Crystal record: TiW2NbCo8 (P3m1)

TiW2NbCo8 was built from TiTa2NbCo8 (P3m1; itself made from NbCo2 by substitution) by replacing Ta by W.

Method
We optimised the atoms and lattice with plane-wave PBEsol, keeping the symmetry. We then ran r2SCAN on the result. For comparison we relaxed it with the machine-learned potential SevenNet-l3i5.

Computing times, on virtual CPUs of a shared Intel Xeon (Granite Rapids) server
Method | k-points | One run
PBEsol | 7×7×4 | 2 min on 8 CPUs
r2SCAN | 7×7×4 | 4 min on 2 CPUs
SevenNet-l3i5 | n/a | under 1 s on 1 CPU
One run is the wall time to compute the 12-atom cell from scratch, at fixed geometry with those k-points, plus any analysis of its bands, orbitals and charges, which differs between methods.

The density of states is a broadened average over interpolated bands, and can be 20% or more from the value at the Fermi level itself. The spins were started parallel, and another order may lie lower.

Properties
Property | Method and value
Formation energy (eV/atom) | PBEsol gives −0.138, SevenNet-l3i5 gives −0.227
Spin moment per atom (μB) | PBEsol gives 0.03, r2SCAN gives 1.14
Volume per atom (Å³) | PBEsol gives 11.78, SevenNet-l3i5 gives 12.25
Bulk modulus (GPa) | SevenNet-l3i5 gives 238
Density of states within 0.4 eV of E_F (states/eV per atom) | PBEsol gives 1.48, r2SCAN gives 1.11

It has no band gap in PBEsol, and the states at the Fermi level are mainly Co d. With 10×10×5 k-points in place of 7×7×4, PBEsol gives a spin moment per atom of 0.00 μB.

Stability
At 0 K, SevenNet-l3i5 finds no imaginary vibration in a supercell of 48 atoms.

Structure
data_TiW2NbCo8
_symmetry_space_group_name_H-M 'P3m1'
_symmetry_Int_Tables_number 156
_cell_length_a 4.645
_cell_length_b 4.645
_cell_length_c 7.568
_cell_angle_alpha 90
_cell_angle_beta 90
_cell_angle_gamma 120
loop_
_atom_site_label
_atom_site_fract_x
_atom_site_fract_y
_atom_site_fract_z
Ti1 0 0 0.5642
Co1 0.3333 0.6667 0.5007
Co2 0.3333 0.6667 0.0007
Co3 0.5015 0.0031 0.7494
Co4 0.1647 0.3294 0.2526
Nb1 0.6667 0.3333 0.0673
W1 0.6667 0.3333 0.4341
W2 0 0 0.9271